Relaxed structures: Hf5Al2C3

The amount of Nb in Hf5Al2C3 was varied, by putting it in place of one Hf atom (site 3 of 3) in cells of 30 and 10 atoms. In each cell the atoms and the lattice relaxed.

Nb substituting for Hf (site 3 of 3) in Hf5Al2C3 (R-3m), 6.67% Nb, relaxed in PBEsol (VASP):
30
Lattice="0.0001 -5.6196 -0.0003 -4.8668 2.8099 0.0007 1.6241 -0.9377 -16.8475" pbc="T T T"
C 0.011 -3.742 -16.82
C -1.63 -0.932 -16.819
C -3.243 1.862 -16.819
Nb -3.243 -0.001 -15.664
Hf -1.62 -2.811 -15.574
Hf 0.002 -0.001 -15.574
Al 0.087 -1.923 -13.325
Al -3.243 -1.776 -13.325
Al -1.706 0.887 -13.325
Hf -1.622 -2.81 -10.993
Hf -3.244 0 -10.951
Hf 0.001 0 -10.993
C -3.244 -3.741 -9.807
C -0.004 -3.749 -9.807
C -1.616 -0.94 -9.807
Hf -1.62 -4.683 -8.433
Hf -3.244 -1.875 -8.432
Hf -0.001 -1.873 -8.433
C -1.621 -2.81 -7.058
C -3.243 -0.001 -7.056
C 0.001 -0.001 -7.058
Hf 0.001 -3.746 -5.886
Hf -1.62 -0.938 -5.886
Hf -3.244 1.872 -5.886
Al -1.621 -4.683 -3.545
Al -3.244 -1.874 -3.544
Al 0 -1.873 -3.535
Hf 0 -3.757 -1.208
Hf -3.236 -3.741 -1.207
Hf -1.632 -0.931 -1.207

Nb substituting for Hf (site 3 of 3) in Hf5Al2C3 (R-3m), 20% Nb, relaxed in PBEsol (VASP):
10
Lattice="-3.2198 0 0 1.6099 -2.7884 0 1.6099 0.9295 16.7994" pbc="T T T"
C 0 0 0.073
Nb 0 -1.859 1.265
Al -1.61 -0.929 3.472
Hf 0 -1.859 5.812
C 0 0 7.002
Hf -1.61 -0.929 8.375
C 0 -1.859 9.756
Hf 0 0 10.937
Al 1.61 -0.929 13.281
Hf 0 0 15.624
